Relaxed structures: Sb6S2Se2Te5

In Sb6S2Se2Te5, every Sb atom was replaced by Sc, In or Bi. Each began in the structure of Sb6S2Se2Te5, and the atoms and the lattice relaxed within its symmetry.

Sc6S2Se2Te5 (C2/m), relaxed in rVV10:
{"group": "C2/m", "cell": {"a": 20.778, "b": 4.004, "c": 10.354, "beta": 104.76}, "sites": [["S", "4i", 0.2383, 0, 0.7074], ["Sc", "4i", 0.0339, 0, 0.8101], ["Sc", "4i", 0.1412, 0.5, 0.1814], ["Sc", "4i", 0.2053, 0.5, 0.8234], ["Se", "4i", 0.1658, 0, 0.9959], ["Te", "2b", 0, 0.5, 0], ["Te", "4i", 0.0739, 0.5, 0.6533], ["Te", "4i", 0.1028, 0, 0.3433]]}

In6S2Se2Te5 (C2/m), relaxed in r2SCAN+D3(BJ):
{"group": "C2/m", "cell": {"a": 21.436, "b": 4.079, "c": 10.095, "beta": 103.86}, "sites": [["In", "4i", 0.0219, 0, 0.789], ["In", "4i", 0.1444, 0.5, 0.1882], ["In", "4i", 0.2085, 0.5, 0.81], ["S", "4i", 0.2383, 0, 0.6837], ["Se", "4i", 0.1737, 0, 0.0103], ["Te", "2b", 0, 0.5, 0], ["Te", "4i", 0.0772, 0.5, 0.6598], ["Te", "4i", 0.1076, 0, 0.3556]]}

In6S2Se2Te5 (C2/m), relaxed in rVV10:
{"group": "C2/m", "cell": {"a": 21.857, "b": 4.211, "c": 9.88, "beta": 104.21}, "sites": [["In", "4i", 0.0249, 0, 0.7873], ["In", "4i", 0.1435, 0.5, 0.1947], ["In", "4i", 0.2097, 0.5, 0.8005], ["S", "4i", 0.2391, 0, 0.6698], ["Se", "4i", 0.1724, 0, 0.0093], ["Te", "2b", 0, 0.5, 0], ["Te", "4i", 0.0771, 0.5, 0.646], ["Te", "4i", 0.1059, 0, 0.3677]]}

Bi6S2Se2Te5 (C2/m), relaxed in rVV10:
{"group": "C2/m", "cell": {"a": 22.483, "b": 4.336, "c": 10.583, "beta": 104.82}, "sites": [["Bi", "4i", 0.0313, 0, 0.7952], ["Bi", "4i", 0.1405, 0.5, 0.1911], ["Bi", "4i", 0.2035, 0.5, 0.8121], ["S", "4i", 0.2379, 0, 0.6743], ["Se", "4i", 0.1654, 0, 0.9895], ["Te", "2b", 0, 0.5, 0], ["Te", "4i", 0.0721, 0.5, 0.6261], ["Te", "4i", 0.1065, 0, 0.3687]]}

In6S2Se2Te5 (C2/m), held on the lattice of Sb6S2Se2Te5, relaxed in rVV10:
{"group": "C2/m", "cell": {"a": 21.931, "b": 4.238, "c": 10.449, "beta": 104.61}, "sites": [["In", "4i", 0.0221, 0, 0.7911], ["In", "4i", 0.1454, 0.5, 0.1918], ["In", "4i", 0.2091, 0.5, 0.8048], ["S", "4i", 0.2366, 0, 0.6809], ["Se", "4i", 0.1741, 0, 0.0171], ["Te", "2b", 0, 0.5, 0], ["Te", "4i", 0.0765, 0.5, 0.6617], ["Te", "4i", 0.1079, 0, 0.3576]]}
